Relaxed structures: La5Ru3Al2

One point defect at a time was put into La5Ru3Al2: Al vacancy; La vacancy (16-fold site); Al interstitial. The perfect cell has 40 atoms. Its lattice was held, and the atoms relaxed.

La5Ru3Al2 (I213), relaxed in r2SCAN:
{"group": "I2_13", "cell": {"a": 9.949}, "sites": [["Al", "8a", 0.2088, 0.2912, 0.7088], ["La", "8a", 0.103, 0.103, 0.103], ["La", "12b", 0, 0.25, 0.4407], ["Ru", "12b", 0, 0.25, 0.8673]]}

La5Ru3Al2 (I213), relaxed in PBEsol:
{"group": "I2_13", "cell": {"a": 9.814}, "sites": [["Al", "8a", 0.2073, 0.2927, 0.7073], ["La", "8a", 0.1045, 0.1045, 0.1045], ["La", "12b", 0, 0.25, 0.4413], ["Ru", "12b", 0, 0.25, 0.87]]}

La5Ru3Al2 (I213), relaxed in r2SCAN+D3(BJ):
{"group": "I2_13", "cell": {"a": 9.883}, "sites": [["Al", "8a", 0.2083, 0.2917, 0.7083], ["La", "8a", 0.1037, 0.1037, 0.1037], ["La", "12b", 0, 0.25, 0.441], ["Ru", "12b", 0, 0.25, 0.8684]]}

A neutral Al vacancy in La5Ru3Al2 (I213), 40-atom cell, relaxed in r2SCAN:
{"group": "R3", "cell": {"a": 14.07, "c": 17.232}, "sites": [["Al", "3a", 0, 0, 0.4602], ["Al", "9b", 0.0226, 0.4672, 0.5108], ["Al", "9b", 0.0284, 0.4716, 0.0153], ["La", "3a", 0, 0, 0.1363], ["La", "3a", 0, 0, 0.6502], ["La", "9b", 0.0266, 0.7625, 0.6217], ["La", "9b", 0.0284, 0.7574, 0.1233], ["La", "9b", 0.1232, 0.4371, 0.1876], ["La", "9b", 0.1257, 0.4416, 0.6839], ["La", "9b", 0.186, 0.124, 0.8189], ["La", "9b", 0.1863, 0.1227, 0.3125], ["Ru", "9b", 0.0337, 0.2091, 0.7148], ["Ru", "9b", 0.0423, 0.8125, 0.9473], ["Ru", "9b", 0.0436, 0.2132, 0.2078], ["Ru", "9b", 0.0438, 0.8405, 0.4554]]}

A neutral Al vacancy in La5Ru3Al2 (I213), 40-atom cell, relaxed in PBEsol:
{"group": "R3", "cell": {"a": 13.88, "c": 16.999}, "sites": [["Al", "3a", 0, 0, 0.4579], ["Al", "9b", 0.0237, 0.4662, 0.512], ["Al", "9b", 0.0292, 0.4698, 0.0157], ["La", "3a", 0, 0, 0.1342], ["La", "3a", 0, 0, 0.6483], ["La", "9b", 0.0247, 0.7639, 0.6213], ["La", "9b", 0.0259, 0.7565, 0.1216], ["La", "9b", 0.1235, 0.4367, 0.1873], ["La", "9b", 0.1274, 0.4424, 0.6843], ["La", "9b", 0.1853, 0.1228, 0.8192], ["La", "9b", 0.1861, 0.1227, 0.3121], ["Ru", "9b", 0.0363, 0.2087, 0.7134], ["Ru", "9b", 0.0438, 0.8385, 0.457], ["Ru", "9b", 0.0447, 0.8162, 0.9502], ["Ru", "9b", 0.0453, 0.2117, 0.2072]]}

A neutral Al vacancy in La5Ru3Al2 (I213), 40-atom cell, relaxed in r2SCAN+D3(BJ):
{"group": "R3", "cell": {"a": 13.977, "c": 17.118}, "sites": [["Al", "3a", 0, 0, 0.4596], ["Al", "9b", 0.023, 0.4669, 0.5111], ["Al", "9b", 0.0285, 0.471, 0.0154], ["La", "3a", 0, 0, 0.1343], ["La", "3a", 0, 0, 0.6494], ["La", "9b", 0.026, 0.763, 0.6218], ["La", "9b", 0.0275, 0.7571, 0.1229], ["La", "9b", 0.1232, 0.437, 0.1876], ["La", "9b", 0.127, 0.4425, 0.6839], ["La", "9b", 0.1854, 0.1233, 0.8192], ["La", "9b", 0.186, 0.1224, 0.3123], ["Ru", "9b", 0.0346, 0.2089, 0.7143], ["Ru", "9b", 0.043, 0.8147, 0.9484], ["Ru", "9b", 0.0438, 0.2124, 0.2076], ["Ru", "9b", 0.0439, 0.8399, 0.4559]]}

A neutral La vacancy (16-fold site) in La5Ru3Al2 (I213), 40-atom cell, relaxed in r2SCAN:
39
Lattice="9.9488 0 0 0 0 -9.9488 0 9.9488 0" pbc="T T T"
La 7.412 6.901 -9.909
La 2.537 8.022 -9.909
Al 4.556 5.25 -9.464
Al 5.393 9.674 -9.464
Ru 0 7.462 -8.813
La 1.619 1.475 -8.495
La 8.329 3.499 -8.495
La 8.125 0.032 -7.489
La 1.824 4.943 -7.489
Ru 6.163 5.156 -7.4
Ru 3.786 9.767 -7.4
La 4.974 7.462 -6.859
La 8.478 6.454 -6.401
La 1.471 8.469 -6.401
Ru 0 2.487 -6.169
Al 5.394 0.416 -5.43
Al 4.555 4.558 -5.43
La 2.547 1.909 -5.027
La 7.402 3.066 -5.027
Ru 2.459 6.063 -4.986
Ru 7.489 8.861 -4.986
Al 9.576 0.45 -4.57
Al 0.373 4.524 -4.57
Ru 4.974 2.487 -3.781
La 6.411 6.378 -3.487
La 3.538 8.545 -3.487
La 0 7.462 -3.121
La 3.063 4.995 -2.495
Ru 8.73 4.989 -2.525
Ru 1.219 9.934 -2.525
La 6.886 9.928 -2.495
La 0 2.487 -1.878
La 3.565 1.505 -1.397
La 6.384 3.469 -1.397
Ru 4.974 7.462 -1.136
Al 0.318 5.39 -0.425
Al 9.63 9.533 -0.425
Ru 7.557 1.081 -0.081
Ru 2.392 3.893 -0.081

A neutral La vacancy (16-fold site) in La5Ru3Al2 (I213), 40-atom cell, relaxed in PBEsol:
39
Lattice="9.8143 0 0 0 0 -9.8143 0 9.8143 0" pbc="T T T"
La 7.309 6.807 -9.774
La 2.506 7.915 -9.774
Al 4.49 5.182 -9.326
Al 5.324 9.539 -9.326
Ru 0 7.361 -8.659
La 1.577 1.461 -8.378
La 8.237 3.447 -8.378
La 8.002 0.018 -7.389
La 1.812 4.889 -7.389
Ru 6.121 5.057 -7.307
Ru 3.693 9.665 -7.307
La 4.907 7.361 -6.756
La 8.375 6.353 -6.312
La 1.44 8.368 -6.312
Ru 0 2.454 -6.11
Al 5.326 0.446 -5.379
Al 4.488 4.461 -5.379
La 2.496 1.87 -4.943
La 7.319 3.037 -4.943
Ru 2.442 6.035 -4.922
Ru 7.372 8.686 -4.922
Al 9.417 0.449 -4.497
Al 0.397 4.458 -4.497
Ru 4.907 2.454 -3.681
La 6.312 6.293 -3.452
La 3.503 8.429 -3.452
La 0 7.361 -3.078
La 3.024 4.933 -2.463
Ru 8.586 4.921 -2.497
Ru 1.228 9.801 -2.497
La 6.79 9.788 -2.463
La 0 2.454 -1.868
La 3.505 1.483 -1.377
La 6.309 3.424 -1.377
Ru 4.907 7.361 -1.143
Al 0.322 5.331 -0.432
Al 9.492 9.391 -0.432
Ru 7.465 1.104 -0.074
Ru 2.349 3.803 -0.074

A neutral La vacancy (16-fold site) in La5Ru3Al2 (I213), 40-atom cell, relaxed in r2SCAN+D3(BJ):
39
Lattice="9.8832 0 0 0 0 -9.8832 0 9.8832 0" pbc="T T T"
La 7.361 6.857 -9.842
La 2.523 7.968 -9.842
Al 4.523 5.209 -9.397
Al 5.361 9.616 -9.397
Ru 0 7.412 -8.741
La 1.607 1.457 -8.441
La 8.276 3.484 -8.441
La 8.069 0.034 -7.44
La 1.815 4.908 -7.44
Ru 6.13 5.099 -7.359
Ru 3.753 9.726 -7.359
La 4.942 7.412 -6.815
La 8.432 6.405 -6.352
La 1.452 8.42 -6.352
Ru 0 2.471 -6.135
Al 5.358 0.424 -5.407
Al 4.525 4.518 -5.407
La 2.528 1.898 -4.995
La 7.355 3.044 -4.995
Ru 2.448 6.033 -4.958
Ru 7.436 8.792 -4.958
Al 9.506 0.45 -4.533
Al 0.377 4.491 -4.533
Ru 4.942 2.471 -3.748
La 6.363 6.33 -3.472
La 3.52 8.495 -3.472
La 0 7.412 -3.097
La 3.048 4.963 -2.48
Ru 8.665 4.96 -2.509
Ru 1.218 9.865 -2.509
La 6.835 9.862 -2.48
La 0 2.471 -1.865
La 3.545 1.492 -1.379
La 6.338 3.449 -1.379
Ru 4.942 7.412 -1.133
Al 0.32 5.358 -0.425
Al 9.564 9.466 -0.425
Ru 7.508 1.086 -0.077
Ru 2.375 3.855 -0.077

A neutral Al interstitial in La5Ru3Al2 (I213), 40-atom cell, relaxed in r2SCAN:
41
Lattice="9.9488 0 0 0 0 -9.9488 0 9.9488 0" pbc="T T T"
La 7.441 6.825 -9.909
La 2.452 8.031 -9.947
Ru 2.404 3.799 -9.838
Al 5.442 9.426 -9.607
Al 4.527 5.339 -9.542
Ru 9.867 7.417 -8.691
La 1.315 1.398 -8.519
La 8.497 3.612 -8.546
La 5.262 2.419 -8.393
La 1.829 5.174 -7.56
Ru 3.897 9.789 -7.557
Ru 6.171 4.902 -7.498
La 8.065 9.935 -7.366
La 4.996 7.484 -6.914
La 8.55 6.425 -6.379
La 1.566 8.662 -6.319
La 3.14 2.623 -6.152
Ru 0.248 2.341 -5.938
Al 5.314 0.455 -5.429
Al 4.851 4.796 -5.236
La 7.611 2.975 -5.02
Ru 2.598 6.185 -4.953
Ru 7.38 8.839 -4.941
Al 0.543 4.461 -4.579
Al 9.448 0.362 -4.411
Al 1.844 1.458 -3.966
Ru 4.457 2.387 -3.918
La 3.603 8.503 -3.486
La 6.588 6.608 -3.429
La 0.078 7.404 -3.082
La 3.012 4.903 -2.565
Ru 8.823 4.969 -2.552
La 6.835 0.084 -2.487
Ru 1.03 9.78 -2.306
La 9.81 2.523 -1.8
La 6.324 3.645 -1.702
La 3.46 1.439 -1.329
Ru 5.022 7.37 -1.166
Al 0.434 5.425 -0.453
Al 9.369 9.459 -0.337
Ru 7.359 1.191 -0.08

A neutral Al interstitial in La5Ru3Al2 (I213), 40-atom cell, relaxed in PBEsol:
41
Lattice="9.8143 0 0 0 0 -9.8143 0 9.8143 0" pbc="T T T"
La 7.346 6.693 -9.758
Ru 2.392 3.697 -9.721
Al 5.413 9.285 -9.457
Al 4.448 5.264 -9.37
La 1.299 1.358 -8.493
Ru 9.763 7.32 -8.548
La 8.437 3.566 -8.399
La 5.209 2.381 -8.262
Ru 3.804 9.699 -7.484
Ru 6.123 4.855 -7.364
La 1.783 5.147 -7.424
La 7.975 9.805 -7.295
La 4.929 7.384 -6.824
La 3.02 2.58 -6.188
La 8.428 6.349 -6.24
La 1.513 8.582 -6.24
Ru 0.214 2.307 -5.888
Al 5.229 0.482 -5.378
Al 4.72 4.706 -5.19
La 7.465 2.938 -4.948
Ru 2.524 6.147 -4.904
Ru 7.268 8.704 -4.879
Al 0.541 4.373 -4.475
Al 9.323 0.369 -4.336
Al 1.865 1.53 -3.897
Ru 4.474 2.416 -3.832
La 3.526 8.399 -3.466
La 6.435 6.478 -3.376
La 0.061 7.294 -3.041
La 6.738 0.033 -2.469
La 2.972 4.815 -2.495
Ru 8.656 4.896 -2.503
Ru 1.08 9.655 -2.276
La 9.662 2.459 -1.771
La 6.251 3.558 -1.635
La 3.467 1.414 -1.314
Ru 4.938 7.26 -1.169
Al 0.447 5.356 -0.459
Al 9.234 9.28 -0.379
Ru 7.325 1.21 -0.047
La 2.441 7.928 0

A neutral Al interstitial in La5Ru3Al2 (I213), 40-atom cell, relaxed in r2SCAN+D3(BJ):
41
Lattice="9.8832 0 0 0 0 -9.8832 0 9.8832 0" pbc="T T T"
La 2.443 7.975 -9.878
Ru 2.389 3.764 -9.77
La 7.395 6.767 -9.838
Al 4.491 5.302 -9.464
Al 5.42 9.355 -9.541
Ru 9.804 7.37 -8.623
La 1.3 1.369 -8.479
La 8.464 3.59 -8.485
La 5.246 2.401 -8.341
La 1.812 5.146 -7.498
Ru 3.864 9.731 -7.516
Ru 6.131 4.873 -7.436
La 8.022 9.866 -7.326
La 4.962 7.431 -6.864
La 8.499 6.371 -6.313
La 1.542 8.612 -6.27
La 3.113 2.597 -6.157
Ru 0.231 2.329 -5.919
Al 5.283 0.46 -5.404
Al 4.798 4.756 -5.2
La 7.541 2.955 -4.988
Ru 2.569 6.159 -4.921
Ru 7.331 8.775 -4.908
Al 0.546 4.411 -4.531
Al 9.389 0.372 -4.379
Al 1.838 1.501 -3.934
Ru 4.45 2.389 -3.888
La 3.571 8.466 -3.472
La 6.526 6.56 -3.404
La 0.075 7.353 -3.072
La 6.787 0.08 -2.481
La 2.988 4.87 -2.533
Ru 8.753 4.936 -2.531
Ru 1.045 9.719 -2.3
La 9.736 2.5 -1.774
La 6.276 3.62 -1.688
La 3.449 1.426 -1.311
Ru 4.983 7.315 -1.163
Al 0.438 5.397 -0.454
Al 9.306 9.376 -0.355
Ru 7.33 1.187 -0.08
